Crystal record: In3AlP2Sb2 (R3m)

The starting structure is that of InP (F-43m), with 1/2 of the P replaced by Sb and 1/4 of the In replaced by Al in one ordered arrangement.

VASP relaxed the cell in PBEsol, with PBE PAW potentials (Al, P, In_d, Sb), a 450 eV cutoff, Gaussian smearing of 0.02 eV. A copy was also relaxed with the machine-learned potential SevenNet-l3i5+D3(BJ) and r2SCAN (VASP).

Computing times, on virtual CPUs of a shared server
Method | k-points | Work | Runs | Total CPU time
PBEsol (VASP) | 6×6×6 | 6 cells of 8 atoms, relaxed, some with phonons and elastic constants | 68 | 3.9 h
r2SCAN (VASP) | 6×6×6 | 2 cells of 8 atoms, relaxed | 22 | 4.3 h
HSE06 (VASP) | 4×4×4 | 2 cells of 8 atoms, fixed geometry | 2 | 4.7 h
SevenNet-l3i5+D3(BJ) | n/a | 6 cells of 8 atoms, relaxed, some with phonons and elastic constants | 114 | 4.1 min
This crystal was computed as one of a series. A total includes any relaxation, mostly from another method's geometry, and further runs for band edges, spin states, other properties or references, whose cells and meshes can differ.

The formation energy's elemental references include orthorhombic P. The hardness isn't simulated, but is estimated as 0.151 times the shear modulus, by Teter's empirical rule. In tests on known covalent crystals, that was typically within 20% of the measured hardness, and at times 50% off. It leaves out the hardening of real samples by alloying, dopants and other defects.

Trigonal, R3m (No. 160, hexagonal axes), with a = 4.303 Å, c = 42.605 Å
Al 3a (0, 0, 0.7425)
P 3a (0, 0, 0.0624), 3a (0, 0, 0.3172)
In 3a (0, 0, 0.0020), 3a (0, 0, 0.4987), 3a (0, 0, 0.2579)
Sb 3a (0, 0, 0.8052), 3a (0, 0, 0.5641)

Al has 3 P at 2.55 and 1 Sb at 2.67 Å.

Property | PBEsol | SevenNet-l3i5+D3(BJ) | r2SCAN
Formation energy (eV/atom) | −0.091 | −0.088 | −0.242
Volume per atom (Å³) | 28.47 | 28.41 | 28.84
Bulk modulus (GPa) | 54 | 52 | n/a
Vickers hardness estimate (GPa) | 3.7 | 2.8 | n/a
Shear modulus (GPa) | 24 | 19 | n/a
Debye temperature from elasticity (K) | 242 | 214 | n/a
Highest TO phonon at Γ (cm⁻¹) | 326 | 328 | n/a

It has no band gap in PBEsol.

At 0 K, PBEsol finds no imaginary vibration at the zone centre.